Relaxed structures: ZnSiN2

One point defect at a time was put into ZnSiN2: Si vacancy; N-on-Si antisite; Zn-on-Si antisite. The perfect cell has 36 atoms. Its lattice was held, and the atoms relaxed.

A neutral N-on-Si antisite in ZnSiN2 (P3m1), 36-atom cell, relaxed in PBE (VASP):
{"group": "R3m", "cell": {"a": 9.218, "c": 15.814}, "sites": [["N", "3a", 0, 0, 0.2057], ["N", "3a", 0, 0, 0.2779], ["N", "3a", 0, 0, 0.6112], ["N", "3a", 0, 0, 0.9451], ["N", "9b", 0.0675, 0.5338, 0.7919], ["N", "9b", 0.108, 0.554, 0.1334], ["N", "9b", 0.1103, 0.5551, 0.4649], ["N", "18c", 0.0047, 0.3356, 0.9441], ["Si", "3a", 0, 0, 0.5046], ["Si", "3a", 0, 0, 0.8383], ["Si", "18c", 0.0007, 0.3402, 0.8371], ["Zn", "9b", 0.0803, 0.5401, 0.0059], ["Zn", "9b", 0.1071, 0.5535, 0.3295], ["Zn", "9b", 0.1103, 0.2205, 0.0011]]}

A neutral Zn-on-Si antisite in ZnSiN2 (P3m1), 36-atom cell, spin-polarized, relaxed in PBE (VASP):
{"group": "R3m", "cell": {"a": 9.218, "c": 15.814}, "sites": [["N", "3a", 0, 0, 0.2947], ["N", "3a", 0, 0, 0.6114], ["N", "3a", 0, 0, 0.9469], ["N", "9b", 0.0833, 0.5417, 0.7953], ["N", "9b", 0.1087, 0.5544, 0.1341], ["N", "9b", 0.1106, 0.5553, 0.466], ["N", "18c", 0.0001, 0.3331, 0.2787], ["Si", "3a", 0, 0, 0.5048], ["Si", "3a", 0, 0, 0.8405], ["Si", "18c", 0.0052, 0.3353, 0.1718], ["Zn", "3a", 0, 0, 0.172], ["Zn", "9b", 0.1074, 0.5537, 0.9993], ["Zn", "9b", 0.109, 0.5545, 0.6659], ["Zn", "9b", 0.1111, 0.2222, 0.6651]]}
